Relaxed structures: GeGa2Te4

Sheets with different numbers of (0001) layers were taken from layered GeGa2Te4, stacked as in the bulk. Indices refer to the conventional cell of the ordered crystal (R3m). Each sheet stands free in vacuum, and its atoms and in-plane lattice relaxed.

A sheet of GeGa2Te4 (R3m), 1 layer, relaxed in rev-vdW-DF2 (VASP):
7
Lattice="4.0517 0 0 -2.0259 3.5089 0 0 0 23.2449" pbc="T T F"
Te 0 0 6.497
Ga 2.026 1.17 7.879
Te 0 2.339 9.862
Ga 0 0 11.564
Te 2.026 1.17 13.125
Ge 0 2.339 15.222
Te 0 0 16.743

A sheet of GeGa2Te4 (R3m), 2 layers, relaxed in rev-vdW-DF2 (VASP):
14
Lattice="4.0596 0 0 -2.0298 3.5158 0 0 0 36.4402" pbc="T T F"
Te 0 0 6.457
Ga 2.03 1.172 7.835
Te 0 2.344 9.822
Ga 0 0 11.52
Te 2.03 1.172 13.088
Ge 0 2.344 15.192
Te 0 0 16.715
Te 2.03 1.172 19.726
Ga 0 2.344 21.131
Te 0 0 23.086
Ga 2.03 1.172 24.797
Te 0 2.344 26.348
Ge 0 0 28.457
Te 2.03 1.172 29.974
